Computed properties of CaOsO4 (I41/a)

This crystal was derived from CaRuO4 (I41/a) by replacing Ru by Os.

HSE06: hybrid DFT (our DFT code), gave the structure
r2SCAN: meta-GGA DFT (our DFT code), relaxed for itself
PBEsol+SOC: plane-wave DFT (VASP), at the HSE06 geometry

Computing times, on virtual CPUs of a shared AMD EPYC server
Method | k-points | One run
HSE06 (our DFT code) | 5×5×5 | 1.9 min on 4 CPUs
r2SCAN (our DFT code) | 5×5×5 | 65 s on 1 CPU
PBEsol+SOC (VASP) | 5×5×5 | not given
MS-PBEl (VASP) | 5×5×5 | not given
r2SCAN+rVV10 (our DFT code) | 5×5×5 | 40 s on 1 CPU
r2SCANh (VASP) | 3×3×3 | not given
One run is the wall time to compute the 12-atom cell from scratch, at fixed geometry with those k-points, plus any analysis of its bands, orbitals and charges, which differs between methods.

A machine-learned potential finds that this structure, once disturbed, distorts and gains at least 36 meV per atom. Bulk CaOsO4 was computed with one antiparallel order, which can lower its symmetry. At its relaxed geometry under PBEsol, the parallel order ends about 30 meV per magnetic atom higher, and no other order was tried.

Property | HSE06 | r2SCAN | PBEsol+SOC
Band gap (eV) | 1.91 | 0.75 | 0.00
Formation energy (eV/atom) | −1.650 | −1.864 | n/a
Volume per atom (Å³) | 13.12 | 12.92 | n/a
Harmonic-mean electron mass (m_e) | n/a | 2.132 | n/a
Harmonic-mean hole mass (m_e) | n/a | 5.01 | n/a

In HSE06 the gap is indirect.

At 0 K, HSE06 finds it unstable, with imaginary vibration at the zone centre (down to 51i cm⁻¹).

The crystal is tetragonal (I41/a). Its primitive cell in POSCAR format:
CaOsO4
1.0
-5.2459 0 0
0 -5.2459 0
-2.623 2.623 5.7205
O Ca Os
8 2 2
Direct
0.5763 0.0122 0.3341
0.1737 0.7378 0.1659
0.4282 0.1737 0.8341
0.3218 0.5763 0.6659
0.0897 0.3218 0.3341
0.6603 0.4282 0.1659
0.7378 0.6603 0.8341
0.0122 0.0897 0.6659
0.75 0.75 0.5
0 0 0
0.25 0.25 0.5
0.5 0.5 0

Ca has 8 O at 2.45 to 2.47 Å; Os has 4 O at 1.79 Å.